K3CoO3 (C2/m)

The starting structure is that of Rb3GaO3 (C2/m), with Ga replaced by Co, and Rb replaced by K.

VASP relaxed the atoms and the lattice in PBE+U, with PBE PAW potentials (O, K_sv, Co), a 520 eV cutoff, Gaussian smearing of 0.05 eV, U = 3.32 eV on Co d and 4×3×2 k-points along the computed cell's own vectors. r2SCAN was run once at that geometry, with no U, from the same starting spins. The spins are collinear and spin–orbit coupling is left out, so no moment has an orbital part. An atom's moment is the part within a sphere round it, so the atoms' moments needn't add up to the cell's. In a test, such moments on V to Ni lay typically 0.2 to 0.4 μB from measured ordered moments. In a test, a search of spin orders like the one below ended with antiparallel spins for three in four known antiferromagnets, and with parallel ones for seven in eight ferromagnets.

Computing times, on virtual CPUs of a shared Intel Xeon server
Method | k-points | Work | Runs | Total CPU time
PBE+U (VASP) | 4×3×2 | 1 cell of 28 atoms, relaxed | 14 | 13 h
r2SCAN (VASP) | 4×3×2 | 1 cell of 28 atoms, fixed geometry | 1 | 2.5 h
A total includes any relaxation, mostly from another method's geometry, and further runs for band edges, spin states, other properties or references, whose cells and meshes can differ.

The PBE+U formation energy is against the pure elements, each relaxed by the same method but with no U on Co. It includes the fitted corrections of Wang et al. (2021) that the Materials Project uses: −0.687 eV for each O and −1.638 eV for each Co. In a test on known compounds, such values lay typically 0.05 eV per atom from measured enthalpies, and over 0.18 in one case of ten. It doesn't show whether the crystal is stable against other compounds.

The crystal is monoclinic (C2/m). Its 28-atom cell in extended XYZ format, in Å:
28
Lattice="1.3949 0 -6.302 -7.2463 0 -0.1969 0 11.1636 0" pbc="T T T"
O 0.518 0 -5.309
O -6.369 0 -1.19
O -1.762 9.639 -1.714
O -4.089 9.639 -4.785
O -4.089 1.525 -4.785
O -1.762 1.525 -1.714
O -3.105 5.582 -5.407
O -2.746 5.582 -1.091
O -5.385 4.057 -1.813
O -0.466 4.057 -4.686
O -0.466 7.106 -4.686
O -5.385 7.106 -1.813
K -4.056 0 -2.268
K -1.796 0 -4.231
K -2.926 3.538 -3.249
K -2.926 7.625 -3.249
K -3.623 2.785 -0.098
K -3.623 8.379 -0.098
K -0.433 5.582 -2.17
K -5.419 5.582 -4.329
K 0.697 9.12 -3.151
K 0.697 2.043 -3.151
K 0 8.367 0
K 0 2.797 0
Co -1.094 0 -0.99
Co -4.757 0 -5.509
Co -4.718 5.582 -1.088
Co -1.134 5.582 -5.411

Spin moments in μB, in the same order of atoms:
PBE+U: 0.28 0.28 0.27 0.27 0.27 0.27 −0.28 −0.28 −0.27 −0.27 −0.27 −0.27 0.00 0.00 0.00 0.00 0.00 0.00 0.00 0.00 0.00 0.00 0.00 0.00 2.92 2.92 −2.92 −2.92
r2SCAN: 0.31 0.31 0.30 0.30 0.30 0.30 −0.31 −0.31 −0.30 −0.30 −0.30 −0.30 0.00 0.00 0.00 0.00 0.00 0.00 0.00 0.00 0.00 0.00 0.00 0.00 2.86 2.86 −2.86 −2.86

Net spin moment of the 28-atom cell: PBE+U gives 0.00 μB, r2SCAN gives 0.00 μB
Formation energy: PBE+U gives −1.546 eV/atom
Volume: PBE+U gives 18.32 Å³ per atom

In PBE+U the state given has antiparallel spins that cancel, and a gap at the computed k-points. Its spins started with sizes of 0.6 μB on Co. The cell was doubled to hold this order. The crystal was first relaxed from a start with parallel spins, and two other patterns of signs were then tried at that geometry. The lower lay 3 meV per atom of Co below the first state, so it was relaxed in its turn and is the one given. The first had parallel spins, with a net moment of 16.00 μB for this cell. So small a difference leaves the true order open. The relaxation kept the symmetry of the atoms and their starting spins. Any distortions of under 0.02 Å were then averaged out.